Relaxed structures: RuCuAg

One point defect at a time was put into RuCuAg: Ru vacancy; Cu-on-Ru antisite; C interstitial. The perfect cell has 27 atoms. Its lattice was held, and the atoms relaxed.

A neutral Ru vacancy in RuCuAg (I4mm), 27-atom cell, relaxed in PBEsol (VASP):
{"group": "I4mm", "cell": {"a": 7.862, "c": 12.053}, "sites": [["Ag", "2a", 0, 0, 0.3188], ["Ag", "8c", 0.166, 0.166, 0.8404], ["Ag", "8d", 0, 0.3317, 0.3219], ["Cu", "2a", 0, 0, 0.6719], ["Cu", "8c", 0.1648, 0.1648, 0.1514], ["Cu", "8d", 0, 0.3227, 0.667], ["Ru", "8c", 0.1614, 0.1614, 0.5091], ["Ru", "8d", 0, 0.3518, 0.0102]]}

A neutral Cu-on-Ru antisite in RuCuAg (I4mm), 27-atom cell, relaxed in PBEsol (VASP):
{"group": "I4mm", "cell": {"a": 7.862, "c": 12.053}, "sites": [["Ag", "2a", 0, 0, 0.3187], ["Ag", "8c", 0.1667, 0.1667, 0.8386], ["Ag", "8d", 0, 0.332, 0.3227], ["Cu", "2a", 0, 0, 0.0096], ["Cu", "2a", 0, 0, 0.6713], ["Cu", "8c", 0.1677, 0.1677, 0.1536], ["Cu", "8d", 0, 0.3244, 0.6664], ["Ru", "8c", 0.1599, 0.1599, 0.509], ["Ru", "8d", 0, 0.3506, 0.0099]]}

A neutral C interstitial in RuCuAg (I4mm), 27-atom cell, relaxed in PBEsol (VASP):
{"group": "I4mm", "cell": {"a": 7.862, "c": 12.053}, "sites": [["Ag", "2a", 0, 0, 0.6484], ["Ag", "8c", 0.1791, 0.1791, 0.1668], ["Ag", "8d", 0, 0.3322, 0.6548], ["C", "2a", 0, 0, 0.1964], ["Cu", "2a", 0, 0, 0.0104], ["Cu", "8c", 0.172, 0.172, 0.4871], ["Cu", "8d", 0, 0.3255, 0.9977], ["Ru", "2a", 0, 0, 0.3474], ["Ru", "8c", 0.158, 0.158, 0.8417], ["Ru", "8d", 0, 0.3518, 0.3433]]}
